Computed properties of TaTi3Si4 (Pmm2)

TaTi3Si4 was derived from WTi3Si4 (Pmm2; itself made from TiSi by substitution) by replacing W by Ta.

Structure relaxed by r2SCAN in our DFT code. Also run on that structure: the hybrid HSE06 (our DFT code). Relaxed separately: PBEsol (our DFT code) and the machine-learned potential PET-OMat-S.

Computing times, on virtual CPUs of a shared AMD EPYC server
Method | k-points | One run
r2SCAN (our DFT code) | 14×5×8 | 3.5 min on 1 CPU
r2SCAN (VASP) | 14×5×8 | not given
PBEsol (our DFT code) | 14×5×8 | 92 s on 1 CPU
rSCAN (VASP) | 14×5×8 | not given
HSE06 (our DFT code) | 11×4×7 | 4.7 min on 6 CPUs
HSEsol (our DFT code) | 11×4×7 | 4.1 min on 6 CPUs
PET-OMat-S | n/a | under 1 s on 1 CPU
One run is the wall time to compute the 8-atom cell from scratch, at fixed geometry with those k-points, plus any analysis of its bands, orbitals and charges, which differs between methods.

HSE06 tends to make a metal's bands too wide and its moments too large, so a GGA is often nearer to measurement. The density of states is a broadened average over interpolated bands, and can be 20% or more from the value at the Fermi level itself.

The crystal is orthorhombic (Pmm2). Its primitive cell in fractional coordinates:
a, b, c = 2.891, 8.352, 4.985 Å; α, β, γ = 90°, 90°, 90°
Si 0 0.7483 0.6388
Si 0 0.2517 0.6388
Si 0.5 0.2519 0.1286
Si 0.5 0.7481 0.1286
Ti 0 0.5 0.9686
Ti 0.5 0.5 0.467
Ti 0 0 0.9693
Ta 0.5 0 0.4661

At 0 K, PET-OMat-S finds no imaginary vibration in a supercell of 64 atoms.

Formation energy (eV/atom): r2SCAN gives −0.427, PBEsol gives −0.523, PET-OMat-S gives −0.443
Volume per atom (Å³): r2SCAN gives 15.05, PBEsol gives 14.82, PET-OMat-S gives 15.23
Bulk modulus (GPa): PBEsol gives 159, PET-OMat-S gives 145
Density of states at E_F (states/eV per atom): r2SCAN gives 0.42, HSE06 gives 0.35, PBEsol gives 0.46
Shear modulus (GPa): PBEsol gives 93, PET-OMat-S gives 77
Debye temperature from elasticity (K): PBEsol gives 524, PET-OMat-S gives 480
Highest phonon at Γ (cm⁻¹): PBEsol gives 422, PET-OMat-S gives 403

It has no band gap in r2SCAN, and the states at the Fermi level are mainly Ti d. It has none in HSE06 or HSEsol either.